Relaxed structures: SnGeO4

One point defect at a time was put into SnGeO4: Sn vacancy; H interstitial. The perfect cell has 24 atoms. Its lattice was held, and the atoms relaxed.

A neutral H interstitial in SnGeO4 (P-421m), 24-atom cell, relaxed in PBEsol (GPAW):
25
Lattice="-4.5968 4.5968 0 -4.5968 -4.5968 0 4.5968 0 6.1099" pbc="T T T"
O -5.8 -0.891 0.75
O -1.218 -0.869 0.717
O -3.207 0.87 0.705
O -3.194 -3.75 0.755
Ge -4.498 -2.329 0.78
Ge -4.51 2.301 0.78
O -3.604 -1.533 2.265
Sn -6.755 -0.002 2.322
Sn -2.251 -0.025 2.252
O -5.432 1.542 2.266
O -0.875 1.467 2.257
O -3.552 3.107 2.259
Sn 0.037 -2.128 3.903
Sn 0.077 2.184 3.91
O -1.369 -0.711 3.966
H -4.229 0.103 4.041
O -3.393 0.697 3.968
O 1.486 0.744 3.969
O -1.119 3.871 3.974
Ge 2.421 0.008 5.439
O -0.887 -3.134 5.469
O -3.536 -1.454 5.476
O 1.109 -1.44 5.478
Ge -2.21 -0.045 5.518
O -0.947 1.416 5.488
